Relaxed structures: PdAuSn8

Films of PdAuSn8 with (010) faces were cut to different thicknesses. Each has the bulk's composition, and bare surfaces. Indices refer to the conventional cell of the ordered crystal (C222). The in-plane lattice was held at the bulk's, and all atoms relaxed.

PdAuSn8 (C222), relaxed in PBE (CP2K):
{"group": "C222", "cell": {"a": 6.663, "b": 11.919, "c": 6.583}, "sites": [["Au", "2a", 0, 0, 0], ["Pd", "2c", 0, 0.5, 0.5], ["Sn", "8l", 0.1632, 0.3711, 0.1714], ["Sn", "8l", 0.1736, 0.1268, 0.6614]]}

The (010) surface of PdAuSn8 (C222), 5.8 Å film, relaxed in PBE (CP2K):
10
Lattice="6.5825 0 0 0 6.663 0 0 0 15.9952" pbc="T T F"
Sn 1.091 1.047 6.594
Sn 4.315 2.216 6.593
Sn 2.267 4.447 6.593
Sn 5.491 5.616 6.594
Pd 3.291 0 7.998
Au 0 3.332 7.998
Sn 5.491 1.047 9.402
Sn 2.267 2.216 9.402
Sn 4.315 4.447 9.402
Sn 1.091 5.616 9.402

The (010) surface of PdAuSn8 (C222), 11.6 Å film, relaxed in PBE (CP2K):
20
Lattice="6.5825 0 0 0 6.663 0 0 0 21.7881" pbc="T T F"
Sn 1.113 1.102 6.491
Sn 4.355 2.172 6.501
Sn 2.227 4.491 6.501
Sn 5.469 5.561 6.491
Pd 3.291 0 8.044
Au 0 3.332 8.081
Sn 5.489 1.041 9.44
Sn 2.274 2.216 9.416
Sn 4.308 4.447 9.416
Sn 1.093 5.622 9.44
Sn 5.489 2.29 12.348
Sn 1.093 4.373 12.348
Sn 2.274 1.116 12.372
Sn 4.308 5.547 12.372
Au 0 0 13.707
Pd 3.291 3.332 13.745
Sn 4.355 1.16 15.287
Sn 1.113 2.23 15.297
Sn 5.469 4.433 15.297
Sn 2.227 5.503 15.287

The (010) surface of PdAuSn8 (C222), 17.4 Å film, relaxed in PBE (CP2K):
30
Lattice="6.5825 0 0 0 6.663 0 0 0 27.5809" pbc="T T F"
Sn 1.112 1.088 6.439
Sn 5.47 5.575 6.439
Sn 4.349 2.18 6.454
Sn 2.234 4.483 6.454
Pd 3.291 0 7.973
Au 0 3.332 8.006
Sn 5.481 1.035 9.38
Sn 2.265 2.221 9.357
Sn 4.317 4.442 9.357
Sn 1.101 5.628 9.38
Sn 2.243 1.142 12.305
Sn 5.469 2.261 12.279
Sn 1.114 4.402 12.279
Sn 4.34 5.521 12.305
Au 0 0 13.79
Pd 3.291 3.332 13.79
Sn 4.34 1.142 15.276
Sn 1.114 2.261 15.302
Sn 5.469 4.402 15.302
Sn 2.243 5.521 15.276
Sn 1.101 1.035 18.201
Sn 4.317 2.221 18.224
Sn 2.265 4.442 18.224
Sn 5.481 5.628 18.201
Pd 3.291 0 19.608
Au 0 3.332 19.575
Sn 5.47 1.088 21.142
Sn 2.234 2.18 21.127
Sn 4.349 4.483 21.127
Sn 1.112 5.575 21.142
